Trigonal YIn6GaN8 from first principles

This crystal was built from ScIn6GaN8 (P3m1; itself made from InN by substitution) by replacing Sc by Y.

We optimised the atoms and lattice with plane-wave r2SCAN in our DFT code, keeping the symmetry. We then ran the hybrid HSE06 (VASP) on the result.

Computing times, on virtual CPUs of a shared AMD EPYC server
Method | k-points | One run
r2SCAN (our DFT code) | 9×9×1 | 53 s on 1 CPU
MGGAC (VASP) | 9×9×1 | not given
HISS (our DFT code) | 5×5×1 | 48 s on 2 CPUs
HSE06 (VASP) | 5×5×1 | not given
One run is the wall time to compute the 16-atom cell from scratch, at fixed geometry with those k-points, plus any analysis of its bands, orbitals and charges, which differs between methods.

For the thermal conductivity, force constants were fitted to randomly displaced supercells, with k-meshes of their own, for the phonons' Boltzmann equation with three-phonon, four-phonon and isotope scattering. The crystal is perfect, ordered and at its 0 K volume, and conduction and scattering by electrons are left out. With r2SCAN or PBEsol, half of about 90 measured crystals came within a fifth and nine in ten within a factor of 2, not counting the softest and most anharmonic, for which no value is given. A random alloy can conduct several times less than an ordered one, and tens of times less if its masses differ widely. A learned potential lacks long-range dipole forces, and is typically 10 to 25% from DFT.

The crystal is trigonal (P3m1). Its primitive cell in POSCAR format:
YIn6GaN8
1.0
3.5335 0 0
-1.7668 3.0601 0
0 0 22.7756
N Y Ga In
8 1 1 6
Direct
0 0 0.2155
0.6667 0.3333 0.0896
0 0 0.4763
0.6667 0.3333 0.3409
0 0 0.7306
0.6667 0.3333 0.6038
0 0 0.9635
0.6667 0.3333 0.8384
0 0 0.3757
0.6667 0.3333 0.7536
0 0 0.1203
0.6667 0.3333 0.9943
0.6667 0.3333 0.2462
0 0 0.6345
0.6667 0.3333 0.5087
0 0 0.8682

Method | Band gap (eV) | Formation energy (eV/atom) | Volume per atom (Å³) | Mean lattice thermal conductivity at 300 K (W/(m K))
r2SCAN | 0.49 | −0.320 | 15.39 | 35.0
HSE06 | 1.12 | n/a | n/a | n/a

In r2SCAN the gap is direct; the valence edge is mainly N p; the conduction edge is mainly In s and N s. The hybrid HISS in our DFT code disagrees on the band gap, giving 1.74 eV. Local-orbital PBEsol in the program CP2K disagrees on the band gap, giving 0.15 eV. The tight-binding model GFN1-xTB has no result, as its cell changes shape by over a third as it relaxes.

At 0 K, r2SCAN finds no imaginary vibration at the zone centre.